Crystal record: Fe7Co5PdNi (P4mm)

The starting structure is that of CoFe (Pm-3m), with 1/7 of the Co replaced by Pd and 1/7 of the Co replaced by Ni in one ordered arrangement.

We optimised the atoms and lattice with plane-wave PBEsol in our DFT code, keeping the symmetry. We then ran rMS-RPBEl (VASP) on the result. For comparison we relaxed it with the machine-learned potential MACE-MPA-0 and r2SCAN (our DFT code).

Computing times, on virtual CPUs of a shared AMD EPYC server
Method | k-points | One run
PBEsol (our DFT code) | 12×12×2 | 3 min on 2 CPUs
r2SCAN (our DFT code) | 12×12×2 | 2.8 min on 2 CPUs
rMS-RPBEl (VASP) | 12×12×2 | not given
HSE06 (our DFT code) | 11×11×2 | 2.3 min on 16 CPUs
MACE-MPA-0 | n/a | under 1 s on 1 CPU
One run is the wall time to compute the 14-atom cell from scratch, at fixed geometry with those k-points, plus any analysis of its bands, orbitals and charges, which differs between methods.

rMS-RPBEl is a regularised meta-GGA “made simple”, meant for molecules on metals. The density of states is a broadened average over interpolated bands, and can be 20% or more from the value at the Fermi level itself. The spins were started parallel, and another order may lie lower.

data_Fe7Co5PdNi
_symmetry_space_group_name_H-M 'P4mm'
_symmetry_Int_Tables_number 99
_cell_length_a 2.729
_cell_length_b 2.729
_cell_length_c 21.272
_cell_angle_alpha 90
_cell_angle_beta 90
_cell_angle_gamma 90
loop_
_atom_site_label
_atom_site_fract_x
_atom_site_fract_y
_atom_site_fract_z
Fe1 0 0 0.0146
Fe2 0 0 0.1521
Fe3 0 0 0.2888
Fe4 0 0 0.4253
Fe5 0 0 0.5692
Fe6 0 0 0.7061
Fe7 0 0 0.8438
Co1 0.5 0.5 0.0854
Co2 0.5 0.5 0.2205
Co3 0.5 0.5 0.3561
Co4 0.5 0.5 0.6385
Co5 0.5 0.5 0.773
Ni1 0.5 0.5 0.4973
Pd1 0.5 0.5 0.9292

Formation energy (eV/atom): PBEsol gives 0.006, MACE-MPA-0 gives −0.017, r2SCAN gives −0.158
Bulk modulus (GPa): PBEsol gives 211, MACE-MPA-0 gives 188, r2SCAN gives 191
Density of states within 0.4 eV of E_F (states/eV per atom): PBEsol gives 0.92, r2SCAN gives 0.63, rMS-RPBEl gives 0.68
Shear modulus (GPa): PBEsol gives 70, MACE-MPA-0 gives 76, r2SCAN gives 81

At 0 K, PBEsol finds no imaginary vibration at the zone centre.